Relaxed structures: SrZnSn2

Films of SrZnSn2 with (010) faces were cut to different thicknesses. Each has the bulk's composition, and bare surfaces. Indices refer to the conventional cell of the ordered crystal (P21/m). The in-plane lattice was held at the bulk's, and all atoms relaxed.

SrZnSn2 (P21/m), relaxed in PBEsol (our DFT code):
{"group": "P2_1/m", "cell": {"a": 4.859, "b": 4.513, "c": 9.934, "beta": 103.85}, "sites": [["Sn", "2e", 0.2387, 0.25, 0.496], ["Sn", "2e", 0.3638, 0.75, 0.9239], ["Sr", "2e", 0.1353, 0.75, 0.2135], ["Zn", "2e", 0.3441, 0.75, 0.6587]]}

SrZnSn2 (P21/m), relaxed in WC (SIESTA):
{"group": "P2_1/m", "cell": {"a": 4.866, "b": 4.543, "c": 10.001, "beta": 103.48}, "sites": [["Sn", "2e", 0.2383, 0.25, 0.4962], ["Sn", "2e", 0.3554, 0.75, 0.9271], ["Sr", "2e", 0.134, 0.75, 0.2165], ["Zn", "2e", 0.3458, 0.75, 0.6619]]}

The (010) surface of SrZnSn2 (P21/m), 4.5 Å film, relaxed in r2SCAN (our DFT code):
8
Lattice="10.0109 -0.0397 0 -1.2011 4.8496 0 0 0 15.2541" pbc="T T F"
Sn 8.962 2.244 6.287
Sn 4.167 3.641 6.527
Sr 1.912 0.451 6.563
Zn 6.423 1.69 6.776
Zn 2.387 3.119 8.478
Sn 4.643 1.169 8.728
Sr 6.897 4.359 8.691
Sn -0.152 2.566 8.967

The (010) surface of SrZnSn2 (P21/m), 4.5 Å film, relaxed in PBEsol (our DFT code):
8
Lattice="9.9341 0.0116 0 -1.1676 4.7153 0 0 0 15.2541" pbc="T T F"
Sn 8.897 2.25 6.279
Sn 4.149 3.564 6.521
Sr 1.876 0.462 6.603
Zn 6.374 1.636 6.74
Zn 2.393 3.091 8.514
Sn 4.617 1.163 8.733
Sr 6.891 4.265 8.652
Sn -0.131 2.476 8.975

The (010) surface of SrZnSn2 (P21/m), 4.5 Å film, relaxed in WC (SIESTA):
8
Lattice="9.9993 0.0483 0 -1.1576 4.728 0 0 0 15.2541" pbc="T T F"
Sn 8.986 2.299 6.251
Sn 4.155 3.593 6.481
Sr 1.885 0.457 6.671
Zn 6.417 1.683 6.699
Zn 2.424 3.094 8.555
Sr 6.956 4.319 8.583
Sn 4.686 1.183 8.773
Sn -0.145 2.477 9.003

The (010) surface of SrZnSn2 (P21/m), 6.8 Å film, relaxed in r2SCAN (our DFT code):
12
Lattice="10.0109 -0.0397 0 -1.2011 4.8496 0 0 0 17.5083" pbc="T T F"
Sn 8.785 2.205 6.176
Sn 4.133 3.633 6.336
Sr 2.029 0.476 6.533
Zn 6.205 1.594 6.585
Sn 4.648 1.109 8.754
Sn -0.058 2.534 8.754
Zn 2.637 3.18 8.754
Sr 6.804 4.292 8.754
Zn 6.205 1.594 10.923
Sr 2.029 0.476 10.975
Sn 4.133 3.633 11.172
Sn 8.785 2.205 11.332

The (010) surface of SrZnSn2 (P21/m), 6.8 Å film, relaxed in PBEsol (our DFT code):
12
Lattice="9.9341 0.0116 0 -1.1676 4.7153 0 0 0 17.5083" pbc="T T F"
Sn 8.735 2.195 6.168
Sn 4.125 3.544 6.364
Sr 2.001 0.478 6.573
Zn 6.179 1.562 6.579
Sn 4.629 1.139 8.754
Sn -0.056 2.467 8.754
Zn 2.6 3.128 8.754
Sr 6.786 4.211 8.754
Sr 2.001 0.478 10.935
Zn 6.179 1.562 10.93
Sn 4.125 3.544 11.144
Sn 8.735 2.195 11.34

The (010) surface of SrZnSn2 (P21/m), 6.8 Å film, relaxed in WC (SIESTA):
12
Lattice="9.9993 0.0483 0 -1.1576 4.728 0 0 0 17.5083" pbc="T T F"
Sn 8.833 2.238 6.127
Sn 4.141 3.582 6.32
Zn 6.236 1.606 6.538
Sr 2.01 0.477 6.59
Sn 4.672 1.146 8.754
Sn -0.063 2.468 8.754
Zn 2.627 3.134 8.754
Sr 6.827 4.248 8.754
Sr 2.01 0.477 10.918
Zn 6.236 1.606 10.97
Sn 4.141 3.582 11.188
Sn 8.833 2.238 11.381

The (010) surface of SrZnSn2 (P21/m), 9.0 Å film, relaxed in r2SCAN (our DFT code):
16
Lattice="10.0109 -0.0397 0 -1.2011 4.8496 0 0 0 19.7624" pbc="T T F"
Sn 8.888 2.266 6.13
Sn 4.184 3.69 6.55
Sr 2.008 0.512 6.557
Zn 6.363 1.707 6.7
Sn 4.632 1.14 8.714
Sn 0.082 2.616 8.67
Sr 6.944 4.368 8.699
Zn 2.652 3.212 8.799
Zn 6.158 1.598 10.963
Sn 4.178 3.67 11.048
Sr 1.866 0.442 11.063
Sn 8.728 2.194 11.092
Zn 2.447 3.103 13.062
Sn 4.626 1.12 13.212
Sr 6.802 4.298 13.205
Sn -0.078 2.544 13.633

The (010) surface of SrZnSn2 (P21/m), 9.0 Å film, relaxed in PBEsol (our DFT code):
16
Lattice="9.9341 0.0116 0 -1.1676 4.7153 0 0 0 19.7624" pbc="T T F"
Sn 8.833 2.245 6.118
Sr 2.011 0.508 6.591
Sn 4.187 3.589 6.567
Zn 6.328 1.641 6.693
Sn 4.603 1.156 8.734
Sn 0.08 2.537 8.664
Sr 6.922 4.274 8.721
Zn 2.616 3.158 8.799
Sr 1.844 0.452 11.042
Zn 6.151 1.568 10.963
Sn 4.163 3.571 11.029
Sn 8.687 2.19 11.098
Zn 2.438 3.086 13.07
Sn 4.58 1.138 13.196
Sr 6.755 4.219 13.171
Sn -0.067 2.482 13.644

The (010) surface of SrZnSn2 (P21/m), 9.0 Å film, relaxed in WC (SIESTA):
16
Lattice="9.9993 0.0483 0 -1.1576 4.728 0 0 0 19.7624" pbc="T T F"
Sn 8.929 2.293 6.064
Sn 4.202 3.64 6.511
Sr 2.016 0.515 6.606
Zn 6.391 1.715 6.657
Sn 4.649 1.162 8.714
Sn 0.07 2.563 8.651
Sr 6.975 4.328 8.717
Zn 2.634 3.156 8.797
Sr 1.867 0.448 11.046
Zn 6.207 1.621 10.966
Sn 4.193 3.614 11.049
Sn 8.771 2.214 11.111
Zn 2.451 3.061 13.105
Sr 6.825 4.261 13.156
Sn 4.639 1.137 13.251
Sn -0.087 2.483 13.698

The (010) surface of SrZnSn2 (P21/m), 11.3 Å film, relaxed in r2SCAN (our DFT code):
20
Lattice="10.0109 -0.0397 0 -1.2011 4.8496 0 0 0 22.0165" pbc="T T F"
Sn 8.797 2.218 6.122
Sn 4.13 3.745 6.365
Sr 2.012 0.493 6.478
Zn 6.215 1.693 6.6
Sn 0.062 2.599 8.619
Sn 4.648 1.028 8.743
Zn 2.684 3.12 8.667
Sr 6.858 4.304 8.673
Sr 1.903 0.441 11.008
Zn 6.094 1.596 11.008
Sn 8.665 2.091 11.008
Sn 4.099 3.64 11.008
Sn 4.648 1.028 13.274
Zn 2.684 3.12 13.35
Sr 6.858 4.304 13.344
Sn 0.062 2.599 13.398
Zn 6.215 1.693 15.416
Sr 2.012 0.493 15.539
Sn 4.13 3.745 15.651
Sn 8.797 2.218 15.894

The (010) surface of SrZnSn2 (P21/m), 11.3 Å film, relaxed in PBEsol (our DFT code):
20
Lattice="9.9341 0.0116 0 -1.1676 4.7153 0 0 0 22.0165" pbc="T T F"
Sn 8.743 2.203 6.122
Sn 4.139 3.565 6.377
Sr 2.016 0.494 6.513
Zn 6.197 1.582 6.589
Sn 0.07 2.511 8.622
Zn 2.637 3.145 8.682
Sr 6.816 4.225 8.687
Sn 4.607 1.136 8.754
Sr 1.891 0.46 11.008
Zn 6.084 1.534 11.008
Sn 8.598 2.162 11.008
Sn 4.081 3.531 11.008
Sn 4.607 1.136 13.262
Zn 2.637 3.145 13.335
Sr 6.816 4.225 13.33
Sn 0.07 2.511 13.395
Zn 6.197 1.582 15.427
Sr 2.016 0.494 15.504
Sn 4.139 3.565 15.64
Sn 8.743 2.203 15.894

The (010) surface of SrZnSn2 (P21/m), 11.3 Å film, relaxed in WC (SIESTA):
20
Lattice="9.9993 0.0483 0 -1.1576 4.728 0 0 0 22.0165" pbc="T T F"
Sn 8.836 2.227 6.076
Sn 4.132 3.65 6.294
Sr 2.027 0.526 6.512
Zn 6.226 1.673 6.521
Sn 0.048 2.605 8.613
Sn 4.671 1.09 8.731
Zn 2.673 3.094 8.651
Sr 6.858 4.245 8.652
Sr 1.946 0.452 11.008
Zn 6.141 1.645 11.008
Sn 8.729 1.994 11.008
Sn 4.114 3.596 11.008
Sn 4.671 1.09 13.286
Sn 0.048 2.605 13.403
Zn 2.673 3.094 13.366
Sr 6.858 4.245 13.364
Sr 2.027 0.526 15.504
Zn 6.226 1.673 15.496
Sn 4.132 3.65 15.723
Sn 8.836 2.227 15.94
